Relaxed structures: Sn3BiTe4

One point defect at a time was put into Sn3BiTe4: Sn interstitial; O interstitial. The perfect cell has 32 atoms. Its lattice was held, and the atoms relaxed.

Sn3BiTe4 (R-3m), relaxed in r2SCAN:
{"group": "R-3m", "cell": {"a": 4.62, "c": 42.199}, "sites": [["Bi", "3a", 0, 0, 0], ["Sn", "3b", 0, 0, 0.5], ["Sn", "6c", 0, 0, 0.2494], ["Te", "6c", 0, 0, 0.1247], ["Te", "6c", 0, 0, 0.3751]]}

Sn3BiTe4 (R-3m), relaxed in PBEsol:
{"group": "R-3m", "cell": {"a": 4.576, "c": 41.445}, "sites": [["Bi", "3a", 0, 0, 0], ["Sn", "3b", 0, 0, 0.5], ["Sn", "6c", 0, 0, 0.2492], ["Te", "6c", 0, 0, 0.1248], ["Te", "6c", 0, 0, 0.3753]]}

A neutral Sn interstitial in Sn3BiTe4 (R-3m), 32-atom cell, relaxed in r2SCAN:
33
Lattice="-4.6205 8.0029 0 -4.6205 -8.0029 0 0 5.3353 14.0664" pbc="T T T"
Bi -6.109 -0.83 0.056
Sn -3.366 0.754 0.577
Te -4.576 -5.28 1.788
Te -2.242 -1.662 1.906
Te -4.896 2.935 1.906
Te -6.893 -1.283 2.78
Sn -2.211 1.42 3.548
Sn -4.435 -2.732 3.723
Sn -6.919 1.57 3.723
Sn -4.743 5.294 3.829
Te -2.351 3.888 5.323
Te -4.765 8.068 5.323
Te -4.535 0.078 5.37
Te -6.875 4.063 5.612
Sn -6.867 -1.268 6.969
Sn -2.267 -1.174 7.088
Sn -4.486 2.669 7.088
Sn -0.041 2.673 7.053
Te -4.676 -2.745 8.686
Te -7.051 1.368 8.686
Te -2.212 1.42 8.776
Te -4.588 5.383 8.81
Sn -4.593 0.045 10.258
Sn -6.936 4.027 10.36
Sn -2.268 4.107 10.44
Sn -4.533 8.03 10.44
Te -2.194 6.765 11.925
Te -4.546 2.475 12.004
Te -7.086 6.873 12.004
Te -4.603 10.71 12.286
Bi -6.778 1.486 13.937
Bi -9.058 5.435 13.937
Bi -2.31 1.363 13.965

A neutral Sn interstitial in Sn3BiTe4 (R-3m), 32-atom cell, relaxed in PBEsol:
33
Lattice="-4.5761 7.926 0 -4.5761 -7.926 0 0 5.284 13.815" pbc="T T T"
Bi -6.847 -3.927 0.095
Bi -9.138 0.04 0.095
Sn -3.423 0.695 0.514
Te -4.511 -5.218 1.76
Te -2.187 -1.604 1.969
Te -4.796 2.914 1.969
Te -6.974 -1.356 2.414
Sn -2.242 1.376 3.478
Sn -4.506 -2.654 3.641
Sn -6.864 1.43 3.641
Sn -4.677 5.255 3.859
Te -4.51 0.067 5.21
Te -2.25 3.902 5.249
Te -4.635 8.032 5.249
Te -6.889 3.977 5.413
Sn -6.843 -1.28 6.873
Sn -0.035 2.65 6.935
Sn -2.251 -1.233 6.953
Sn -4.506 2.673 6.953
Te -4.532 -2.648 8.534
Te -6.872 1.405 8.534
Te -2.191 1.406 8.586
Te -4.523 5.344 8.643
Sn -4.555 0.041 10.041
Sn -6.868 3.99 10.222
Sn -2.212 4.023 10.288
Sn -4.511 8.005 10.288
Te -4.352 2.496 11.793
Te -2.09 6.748 11.771
Te -6.904 6.915 11.793
Te -4.544 10.615 12.08
Bi -6.033 4.472 13.483
Bi -2.275 1.357 13.745

A neutral O interstitial in Sn3BiTe4 (R-3m), 32-atom cell, relaxed in r2SCAN:
{"group": "R3m", "cell": {"a": 9.241, "c": 42.199}, "sites": [["Bi", "3a", 0, 0, 0.0015], ["Bi", "9b", 0.0548, 0.5274, 0.9981], ["O", "3a", 0, 0, 0.3132], ["Sn", "3a", 0, 0, 0.2606], ["Sn", "3a", 0, 0, 0.5008], ["Sn", "3a", 0, 0, 0.7503], ["Sn", "9b", 0.0161, 0.5081, 0.5004], ["Sn", "9b", 0.0202, 0.5101, 0.7515], ["Sn", "9b", 0.0241, 0.512, 0.2482], ["Te", "3a", 0, 0, 0.1272], ["Te", "3a", 0, 0, 0.3854], ["Te", "3a", 0, 0, 0.6264], ["Te", "3a", 0, 0, 0.875], ["Te", "9b", 0.0298, 0.5149, 0.6209], ["Te", "9b", 0.1667, 0.3334, 0.7072], ["Te", "9b", 0.1697, 0.3393, 0.2069], ["Te", "9b", 0.1716, 0.3432, 0.4573]]}

A neutral O interstitial in Sn3BiTe4 (R-3m), 32-atom cell, relaxed in PBEsol:
{"group": "R3m", "cell": {"a": 9.152, "c": 41.445}, "sites": [["Bi", "3a", 0, 0, 0.0019], ["Bi", "9b", 0.0494, 0.5247, 0.9977], ["O", "3a", 0, 0, 0.3126], ["Sn", "3a", 0, 0, 0.2584], ["Sn", "3a", 0, 0, 0.5002], ["Sn", "3a", 0, 0, 0.7505], ["Sn", "9b", 0.0144, 0.5072, 0.5005], ["Sn", "9b", 0.0183, 0.5091, 0.7515], ["Sn", "9b", 0.0228, 0.5114, 0.248], ["Te", "3a", 0, 0, 0.1279], ["Te", "3a", 0, 0, 0.3853], ["Te", "3a", 0, 0, 0.6275], ["Te", "3a", 0, 0, 0.876], ["Te", "9b", 0.005, 0.5025, 0.3738], ["Te", "9b", 0.0306, 0.5153, 0.6211], ["Te", "9b", 0.1671, 0.3342, 0.2072], ["Te", "9b", 0.1693, 0.3387, 0.4575]]}
